Relaxed structures: Hg2Ge2P3As

In Hg2Ge2P3As, every P atom was replaced by N, Sb or Bi. Each began in the structure of Hg2Ge2P3As, and the atoms and the lattice relaxed within its symmetry.

Hg2Ge2P3As (C2), relaxed in N12 (VASP):
{"group": "C2", "cell": {"a": 12.379, "b": 5.736, "c": 5.771, "beta": 117.37}, "sites": [["As", "2a", 0, 0.717, 0], ["Ge", "4c", 0.1264, 0.4849, 0.3803], ["Hg", "4c", 0.1303, 0.9992, 0.8675], ["P", "2b", 0, 0.2708, 0.5], ["P", "4c", 0.2492, 0.2361, 0.2824]]}

Hg2Ge2P3As (C2), relaxed in revPBE0 (our DFT code):
{"group": "C2", "cell": {"a": 12.47, "b": 5.787, "c": 5.817, "beta": 117.31}, "sites": [["As", "2a", 0, 0.7152, 0], ["Ge", "4c", 0.1265, 0.4855, 0.3803], ["Hg", "4c", 0.1296, 0.9991, 0.8678], ["P", "2b", 0, 0.2712, 0.5], ["P", "4c", 0.2493, 0.2363, 0.2825]]}

Hg2Ge2P3As (C2), relaxed in LDA (SIESTA):
{"group": "C2", "cell": {"a": 12.434, "b": 5.713, "c": 5.757, "beta": 117.12}, "sites": [["As", "2a", 0, 0.721, 0], ["Ge", "4c", 0.1262, 0.485, 0.3808], ["Hg", "4c", 0.1308, 0.9998, 0.8693], ["P", "2b", 0, 0.264, 0.5], ["P", "4c", 0.2494, 0.2368, 0.2773]]}

Hg2Ge2N3As (C2), relaxed in PBEsol (our DFT code):
{"group": "C2", "cell": {"a": 10.229, "b": 5.101, "c": 5.506, "beta": 117.55}, "sites": [["As", "2a", 0, 0.698, 0], ["Ge", "4c", 0.1406, 0.4651, 0.4182], ["Hg", "4c", 0.1363, 0.0256, 0.8551], ["N", "2b", 0, 0.3004, 0.5], ["N", "4c", 0.2496, 0.2243, 0.3297]]}

Hg2Ge2N3As (C2), relaxed in N12 (VASP):
{"group": "C2", "cell": {"a": 10.133, "b": 5.081, "c": 5.735, "beta": 117.89}, "sites": [["As", "2a", 0, 0.6934, 0], ["Ge", "4c", 0.1412, 0.4726, 0.421], ["Hg", "4c", 0.1286, 0.004, 0.8288], ["N", "2b", 0, 0.3146, 0.5], ["N", "4c", 0.2485, 0.7335, 0.652]]}

Hg2Ge2N3As (C2), relaxed in r2SCAN+rVV10 (our DFT code):
{"group": "C2", "cell": {"a": 10.146, "b": 5.113, "c": 5.577, "beta": 117.79}, "sites": [["As", "2a", 0, 0.6925, 0], ["Ge", "4c", 0.142, 0.468, 0.4202], ["Hg", "4c", 0.1303, 0.0193, 0.8447], ["N", "2b", 0, 0.308, 0.5], ["N", "4c", 0.2495, 0.2265, 0.3353]]}

Hg2Ge2N3As (C2), relaxed in HSE06 (our DFT code):
{"group": "C2", "cell": {"a": 10.173, "b": 5.067, "c": 5.806, "beta": 117.4}, "sites": [["As", "2a", 0, 0.6947, 0], ["Ge", "4c", 0.1412, 0.4752, 0.4201], ["Hg", "4c", 0.1216, 0.9955, 0.811], ["N", "2b", 0, 0.3149, 0.5], ["N", "4c", 0.2453, 0.7385, 0.6474]]}

Hg2Ge2N3As (C2), relaxed in revPBE0 (our DFT code):
{"group": "C2", "cell": {"a": 10.173, "b": 5.09, "c": 5.901, "beta": 116.85}, "sites": [["As", "2a", 0, 0.6893, 0], ["Ge", "4c", 0.1419, 0.4774, 0.421], ["Hg", "4c", 0.1158, 0.9908, 0.8028], ["N", "2b", 0, 0.317, 0.5], ["N", "4c", 0.2421, 0.7428, 0.6402]]}

Hg2Ge2N3As (C2), relaxed in LDA (SIESTA):
{"group": "C2", "cell": {"a": 10.116, "b": 5.083, "c": 5.459, "beta": 117.68}, "sites": [["As", "2a", 0, 0.7024, 0], ["Ge", "4c", 0.1379, 0.4603, 0.4145], ["Hg", "4c", 0.1477, 0.0386, 0.8713], ["N", "2b", 0, 0.2851, 0.5], ["N", "4c", 0.2484, 0.7215, 0.6736]]}

Hg2Ge2Sb3As (C2), relaxed in PBEsol (our DFT code):
{"group": "C2", "cell": {"a": 13.533, "b": 6.257, "c": 6.229, "beta": 116.61}, "sites": [["As", "2a", 0, 0.2784, 0], ["Ge", "4c", 0.1208, 0.4975, 0.8822], ["Hg", "4c", 0.1199, 0.0231, 0.3588], ["Sb", "2b", 0, 0.7386, 0.5], ["Sb", "4c", 0.2494, 0.7568, 0.2343]]}

Hg2Ge2Sb3As (C2), relaxed in N12 (VASP):
{"group": "C2", "cell": {"a": 13.547, "b": 6.293, "c": 6.262, "beta": 116.73}, "sites": [["As", "2a", 0, 0.2814, 0], ["Ge", "4c", 0.1204, 0.4974, 0.8826], ["Hg", "4c", 0.1206, 0.0229, 0.3605], ["Sb", "2b", 0, 0.7349, 0.5], ["Sb", "4c", 0.2494, 0.7574, 0.2303]]}

Hg2Ge2Sb3As (C2), relaxed in r2SCAN+rVV10 (our DFT code):
{"group": "C2", "cell": {"a": 13.499, "b": 6.265, "c": 6.231, "beta": 116.71}, "sites": [["As", "2a", 0, 0.2806, 0], ["Ge", "4c", 0.1206, 0.4973, 0.8826], ["Hg", "4c", 0.1201, 0.023, 0.3597], ["Sb", "2b", 0, 0.7362, 0.5], ["Sb", "4c", 0.2494, 0.7572, 0.2321]]}

Hg2Ge2Sb3As (C2), relaxed in HSE06 (our DFT code):
{"group": "C2", "cell": {"a": 13.568, "b": 6.289, "c": 6.255, "beta": 116.68}, "sites": [["As", "2a", 0, 0.2811, 0], ["Ge", "4c", 0.1205, 0.4978, 0.8821], ["Hg", "4c", 0.1207, 0.0226, 0.3601], ["Sb", "2b", 0, 0.7359, 0.5], ["Sb", "4c", 0.2495, 0.7571, 0.2312]]}

Hg2Ge2Sb3As (C2), relaxed in LDA (SIESTA):
{"group": "C2", "cell": {"a": 13.543, "b": 6.245, "c": 6.205, "beta": 116.62}, "sites": [["As", "2a", 0, 0.2795, 0], ["Ge", "4c", 0.1215, 0.498, 0.882], ["Hg", "4c", 0.119, 0.0219, 0.3567], ["Sb", "2b", 0, 0.7397, 0.5], ["Sb", "4c", 0.2498, 0.7563, 0.2366]]}

Hg2Ge2Bi3As (C2), relaxed in PBEsol (our DFT code):
{"group": "C2", "cell": {"a": 13.447, "b": 6.255, "c": 6.513, "beta": 116.49}, "sites": [["As", "2a", 0, 0.3265, 0], ["Bi", "2b", 0, 0.8019, 0.5], ["Bi", "4c", 0.23, 0.1973, 0.7426], ["Ge", "4c", 0.1199, 0.5137, 0.8517], ["Hg", "4c", 0.1183, 0.0108, 0.2538]]}

Hg2Ge2Bi3As (C2), relaxed in N12 (VASP):
{"group": "C2", "cell": {"a": 13.522, "b": 6.299, "c": 6.643, "beta": 116.87}, "sites": [["As", "2a", 0, 0.3265, 0], ["Bi", "2b", 0, 0.7968, 0.5], ["Bi", "4c", 0.2276, 0.1995, 0.7473], ["Ge", "4c", 0.1183, 0.5138, 0.8564], ["Hg", "4c", 0.1195, 0.0109, 0.2551]]}

Hg2Ge2Bi3As (C2), relaxed in r2SCAN+rVV10 (our DFT code):
{"group": "C2", "cell": {"a": 13.522, "b": 6.285, "c": 6.48, "beta": 116.21}, "sites": [["As", "2a", 0, 0.326, 0], ["Bi", "2b", 0, 0.7925, 0.5], ["Bi", "4c", 0.2315, 0.2032, 0.7441], ["Ge", "4c", 0.1202, 0.5126, 0.8552], ["Hg", "4c", 0.1171, 0.0108, 0.2545]]}

Hg2Ge2Bi3As (C2), relaxed in HSE06 (our DFT code):
{"group": "C2", "cell": {"a": 13.704, "b": 6.378, "c": 6.48, "beta": 116.0}, "sites": [["As", "2a", 0, 0.3141, 0], ["Bi", "2b", 0, 0.7727, 0.5], ["Bi", "4c", 0.2365, 0.2197, 0.7499], ["Ge", "4c", 0.1202, 0.508, 0.8653], ["Hg", "4c", 0.1161, 0.0148, 0.278]]}

Hg2Ge2Bi3As (C2), relaxed in LDA (SIESTA):
{"group": "C2", "cell": {"a": 13.385, "b": 6.33, "c": 6.371, "beta": 116.82}, "sites": [["As", "2a", 0, 0.3334, 0], ["Bi", "2b", 0, 0.7996, 0.5], ["Bi", "4c", 0.2323, 0.2, 0.7345], ["Ge", "4c", 0.1231, 0.5113, 0.8496], ["Hg", "4c", 0.111, 0.0081, 0.2446]]}
